Relaxed structures: ZnWF6

One point defect at a time was put into ZnWF6: Zn vacancy; W vacancy. The perfect cell has 32 atoms. Its lattice was held, and the atoms relaxed.

ZnWF6 (R-3), relaxed in r2SCAN (our DFT code):
{"group": "R-3", "cell": {"a": 5.009, "c": 14.231}, "sites": [["F", "18f", 0.0079, 0.6429, 0.2495], ["W", "3b", 0, 0, 0.5], ["Zn", "3a", 0, 0, 0]]}

ZnWF6 (R-3), relaxed in PBEsol (our DFT code):
{"group": "R-3", "cell": {"a": 5.102, "c": 14.116}, "sites": [["F", "18f", 0.0084, 0.6342, 0.2489], ["W", "3b", 0, 0, 0.5], ["Zn", "3a", 0, 0, 0]]}

ZnWF6 (R-3), relaxed in GAM (VASP):
{"group": "R-3", "cell": {"a": 5.296, "c": 14.209}, "sites": [["F", "18f", 0.0084, 0.6203, 0.2488], ["W", "3b", 0, 0, 0.5], ["Zn", "3a", 0, 0, 0]]}

ZnWF6 (R-3), relaxed in r2SCAN+SOC (our DFT code):
{"group": "R-3", "cell": {"a": 5.054, "c": 14.157}, "sites": [["F", "18f", 0.0069, 0.3691, 0.2494], ["W", "3b", 0, 0, 0.5], ["Zn", "3a", 0, 0, 0]]}

ZnWF6 (R-3), relaxed in WC (SIESTA):
{"group": "R-3", "cell": {"a": 4.885, "c": 14.199}, "sites": [["F", "18f", 0.0024, 0.6775, 0.5826], ["W", "3b", 0, 0, 0.5], ["Zn", "3a", 0, 0, 0]]}

A neutral Zn vacancy in ZnWF6 (R-3), 32-atom cell, relaxed in r2SCAN (our DFT code):
{"group": "R-3", "cell": {"a": 10.018, "c": 14.231}, "sites": [["F", "18f", 0, 0.3194, 0.2484], ["F", "18f", 0.0071, 0.1836, 0.7465], ["F", "18f", 0.0113, 0.1617, 0.4188], ["F", "18f", 0.022, 0.844, 0.9064], ["W", "3b", 0, 0, 0.5], ["W", "9d", 0, 0.5, 0.5], ["Zn", "9e", 0, 0.5, 0]]}

A neutral Zn vacancy in ZnWF6 (R-3), 32-atom cell, relaxed in PBEsol (our DFT code):
{"group": "R-3", "cell": {"a": 10.204, "c": 14.116}, "sites": [["F", "18f", 0.0003, 0.6851, 0.7531], ["F", "18f", 0.0078, 0.1886, 0.7471], ["F", "18f", 0.0162, 0.1623, 0.4187], ["F", "18f", 0.0285, 0.8492, 0.9081], ["W", "3b", 0, 0, 0.5], ["W", "9d", 0, 0.5, 0.5], ["Zn", "9e", 0, 0.5, 0]]}

A neutral Zn vacancy in ZnWF6 (R-3), 32-atom cell, relaxed in GAM (VASP):
{"group": "R-3", "cell": {"a": 10.591, "c": 14.209}, "sites": [["F", "18f", 0.0002, 0.6914, 0.753], ["F", "18f", 0.0058, 0.1947, 0.7481], ["F", "18f", 0.0216, 0.1609, 0.4188], ["F", "18f", 0.0373, 0.8561, 0.9083], ["W", "3b", 0, 0, 0.5], ["W", "9d", 0, 0.5, 0.5], ["Zn", "9e", 0, 0.5, 0]]}

A neutral Zn vacancy in ZnWF6 (R-3), 32-atom cell, relaxed in r2SCAN+SOC (our DFT code):
{"group": "R-3", "cell": {"a": 10.108, "c": 14.157}, "sites": [["F", "18f", 0.0015, 0.6832, 0.7511], ["F", "18f", 0.0053, 0.1851, 0.748], ["F", "18f", 0.0142, 0.1625, 0.4187], ["F", "18f", 0.0229, 0.8438, 0.9069], ["W", "3b", 0, 0, 0.5], ["W", "9d", 0, 0.5, 0.5], ["Zn", "9e", 0, 0.5, 0]]}

A neutral Zn vacancy in ZnWF6 (R-3), 32-atom cell, relaxed in WC (SIESTA):
{"group": "R-3", "cell": {"a": 9.77, "c": 14.199}, "sites": [["F", "18f", 0.0008, 0.33, 0.2463], ["F", "18f", 0.0016, 0.1624, 0.4181], ["F", "18f", 0.0088, 0.1734, 0.7471], ["F", "18f", 0.0155, 0.8367, 0.91], ["W", "3b", 0, 0, 0.5], ["W", "9d", 0, 0.5, 0.5], ["Zn", "9e", 0, 0.5, 0]]}

A neutral W vacancy in ZnWF6 (R-3), 32-atom cell, relaxed in r2SCAN (our DFT code):
{"group": "R-3", "cell": {"a": 10.018, "c": 14.231}, "sites": [["F", "18f", 0.0052, 0.3468, 0.8841], ["F", "18f", 0.0156, 0.7905, 0.6158], ["F", "18f", 0.0201, 0.1647, 0.7636], ["F", "18f", 0.0453, 0.86, 0.9267], ["W", "9d", 0, 0.5, 0.5], ["Zn", "3a", 0, 0, 0], ["Zn", "9e", 0, 0.5, 0]]}

A neutral W vacancy in ZnWF6 (R-3), 32-atom cell, relaxed in PBEsol (our DFT code):
{"group": "R-3", "cell": {"a": 10.204, "c": 14.116}, "sites": [["F", "18f", 0.0009, 0.3378, 0.5574], ["F", "18f", 0.0034, 0.7829, 0.6067], ["F", "18f", 0.0338, 0.1732, 0.7562], ["F", "18f", 0.0365, 0.8569, 0.9217], ["W", "9d", 0, 0.5, 0.5], ["Zn", "3a", 0, 0, 0], ["Zn", "9e", 0, 0.5, 0]]}

A neutral W vacancy in ZnWF6 (R-3), 32-atom cell, relaxed in GAM (VASP):
{"group": "R-3", "cell": {"a": 10.591, "c": 14.209}, "sites": [["F", "18f", 0.001, 0.6784, 0.781], ["F", "18f", 0.0062, 0.7826, 0.61], ["F", "18f", 0.0323, 0.1768, 0.7577], ["F", "18f", 0.0484, 0.8647, 0.9247], ["W", "9d", 0, 0.5, 0.5], ["Zn", "3a", 0, 0, 0], ["Zn", "9e", 0, 0.5, 0]]}

A neutral W vacancy in ZnWF6 (R-3), 32-atom cell, relaxed in r2SCAN+SOC (our DFT code):
{"group": "R-3", "cell": {"a": 10.108, "c": 14.157}, "sites": [["F", "18f", 0.0033, 0.3283, 0.2204], ["F", "18f", 0.0111, 0.7874, 0.6123], ["F", "18f", 0.0254, 0.1687, 0.7607], ["F", "18f", 0.0414, 0.8593, 0.9245], ["W", "9d", 0, 0.5, 0.5], ["Zn", "3a", 0, 0, 0], ["Zn", "9e", 0, 0.5, 0]]}

A neutral W vacancy in ZnWF6 (R-3), 32-atom cell, relaxed in WC (SIESTA):
{"group": "R-3", "cell": {"a": 9.77, "c": 14.199}, "sites": [["F", "18f", 0.0007, 0.7857, 0.5957], ["F", "18f", 0.0065, 0.6881, 0.099], ["F", "18f", 0.0147, 0.8441, 0.9151], ["F", "18f", 0.0357, 0.1692, 0.7514], ["W", "9d", 0, 0.5, 0.5], ["Zn", "3a", 0, 0, 0], ["Zn", "9e", 0, 0.5, 0]]}
